Relaxed structures: YLuTa2O8

Biaxial strain was applied to YLuTa2O8 in the (001) plane. Positive strain is tensile. Indices refer to the conventional cell of the ordered crystal (C2). The atoms and the rest of the lattice relaxed, so that the only stress is the imposed one.

YLuTa2O8 (C2), -2.4% biaxial strain in the (001) plane, relaxed in r2SCAN (VASP):
{"group": "C2", "cell": {"a": 6.8, "b": 10.647, "c": 5.058, "beta": 129.46}, "sites": [["Lu", "2a", 0, 0.3682, 0], ["O", "4c", 0.1535, 0.2144, 0.4038], ["O", "4c", 0.1596, 0.7868, 0.9122], ["O", "4c", 0.2424, 0.9679, 0.4681], ["O", "4c", 0.2439, 0.0309, 0.9658], ["Ta", "2a", 0, 0.9006, 0], ["Ta", "2b", 0, 0.0993, 0.5], ["Y", "2b", 0, 0.6319, 0.5]]}

YLuTa2O8 (C2), -2.4% biaxial strain in the (001) plane, relaxed in PBE (VASP):
{"group": "C2", "cell": {"a": 6.836, "b": 10.759, "c": 5.089, "beta": 129.35}, "sites": [["Lu", "2a", 0, 0.3675, 0], ["O", "4c", 0.1525, 0.2132, 0.4023], ["O", "4c", 0.1575, 0.7877, 0.9092], ["O", "4c", 0.2432, 0.9679, 0.4679], ["O", "4c", 0.2445, 0.0312, 0.966], ["Ta", "2a", 0, 0.9016, 0], ["Ta", "2b", 0, 0.0984, 0.5], ["Y", "2b", 0, 0.6323, 0.5]]}

YLuTa2O8 (C2), -1.2% biaxial strain in the (001) plane, relaxed in r2SCAN (VASP):
{"group": "C2", "cell": {"a": 6.883, "b": 10.778, "c": 5.053, "beta": 130.14}, "sites": [["Lu", "2a", 0, 0.3682, 0], ["O", "4c", 0.155, 0.2129, 0.4055], ["O", "4c", 0.1609, 0.7884, 0.9133], ["O", "4c", 0.243, 0.968, 0.4676], ["O", "4c", 0.2442, 0.0307, 0.9651], ["Ta", "2a", 0, 0.8991, 0], ["Ta", "2b", 0, 0.1008, 0.5], ["Y", "2b", 0, 0.6316, 0.5]]}

YLuTa2O8 (C2), -1.2% biaxial strain in the (001) plane, relaxed in PBE (VASP):
{"group": "C2", "cell": {"a": 6.92, "b": 10.891, "c": 5.084, "beta": 130.04}, "sites": [["Lu", "2a", 0, 0.3678, 0], ["O", "4c", 0.1543, 0.2117, 0.4043], ["O", "4c", 0.1592, 0.7894, 0.9107], ["O", "4c", 0.2439, 0.9679, 0.4676], ["O", "4c", 0.2448, 0.0312, 0.9655], ["Ta", "2a", 0, 0.9, 0], ["Ta", "2b", 0, 0.0999, 0.5], ["Y", "2b", 0, 0.632, 0.5]]}

YLuTa2O8 (C2), +1.2% biaxial strain in the (001) plane, relaxed in r2SCAN (VASP):
{"group": "C2", "cell": {"a": 7.051, "b": 11.04, "c": 5.057, "beta": 131.56}, "sites": [["Lu", "2a", 0, 0.369, 0], ["O", "4c", 0.158, 0.2103, 0.4084], ["O", "4c", 0.1635, 0.7912, 0.9151], ["O", "4c", 0.2455, 0.9677, 0.4643], ["O", "4c", 0.2458, 0.031, 0.9613], ["Ta", "2a", 0, 0.8954, 0], ["Ta", "2b", 0, 0.1046, 0.5], ["Y", "2b", 0, 0.6309, 0.5]]}

YLuTa2O8 (C2), +1.2% biaxial strain in the (001) plane, relaxed in PBE (VASP):
{"group": "C2", "cell": {"a": 7.088, "b": 11.156, "c": 5.087, "beta": 131.46}, "sites": [["Lu", "2a", 0, 0.3686, 0], ["O", "4c", 0.1576, 0.209, 0.4077], ["O", "4c", 0.1621, 0.7922, 0.9132], ["O", "4c", 0.2463, 0.9673, 0.4647], ["O", "4c", 0.2464, 0.0316, 0.9622], ["Ta", "2a", 0, 0.8962, 0], ["Ta", "2b", 0, 0.1038, 0.5], ["Y", "2b", 0, 0.6311, 0.5]]}

YLuTa2O8 (C2), +2.4% biaxial strain in the (001) plane, relaxed in r2SCAN (VASP):
{"group": "C2", "cell": {"a": 7.134, "b": 11.171, "c": 5.068, "beta": 132.39}, "sites": [["Lu", "2a", 0, 0.3699, 0], ["O", "4c", 0.1602, 0.2095, 0.4101], ["O", "4c", 0.1652, 0.792, 0.916], ["O", "4c", 0.2476, 0.0315, 0.9565], ["O", "4c", 0.2478, 0.967, 0.4599], ["Ta", "2a", 0, 0.8922, 0], ["Ta", "2b", 0, 0.1078, 0.5], ["Y", "2b", 0, 0.63, 0.5]]}

YLuTa2O8 (C2), +2.4% biaxial strain in the (001) plane, relaxed in PBE (VASP):
{"group": "C2", "cell": {"a": 7.172, "b": 11.288, "c": 5.1, "beta": 132.29}, "sites": [["Lu", "2a", 0, 0.3697, 0], ["O", "4c", 0.1598, 0.2082, 0.4093], ["O", "4c", 0.164, 0.7931, 0.9142], ["O", "4c", 0.2484, 0.0323, 0.9574], ["O", "4c", 0.2487, 0.9665, 0.4603], ["Ta", "2a", 0, 0.893, 0], ["Ta", "2b", 0, 0.1071, 0.5], ["Y", "2b", 0, 0.6301, 0.5]]}

YLuTa2O8 (C2), +2.4% biaxial strain in the (001) plane, other dimensions held, relaxed in r2SCAN (VASP):
{"group": "C2", "cell": {"a": 7.134, "b": 11.171, "c": 5.105, "beta": 131.51}, "sites": [["Lu", "2a", 0, 0.3693, 0], ["O", "4c", 0.1565, 0.2082, 0.4065], ["O", "4c", 0.1619, 0.7932, 0.9131], ["O", "4c", 0.2458, 0.9664, 0.4602], ["O", "4c", 0.2461, 0.0322, 0.9572], ["Ta", "2a", 0, 0.8952, 0], ["Ta", "2b", 0, 0.1048, 0.5], ["Y", "2b", 0, 0.6305, 0.5]]}

YLuTa2O8 (C2), +2.4% biaxial strain in the (001) plane, other dimensions held, relaxed in PBE (VASP):
{"group": "C2", "cell": {"a": 7.172, "b": 11.288, "c": 5.135, "beta": 131.41}, "sites": [["Lu", "2a", 0, 0.3692, 0], ["O", "4c", 0.1566, 0.207, 0.4062], ["O", "4c", 0.161, 0.7942, 0.9117], ["O", "4c", 0.2468, 0.966, 0.4601], ["O", "4c", 0.2469, 0.033, 0.9576], ["Ta", "2a", 0, 0.8957, 0], ["Ta", "2b", 0, 0.1043, 0.5], ["Y", "2b", 0, 0.6304, 0.5]]}
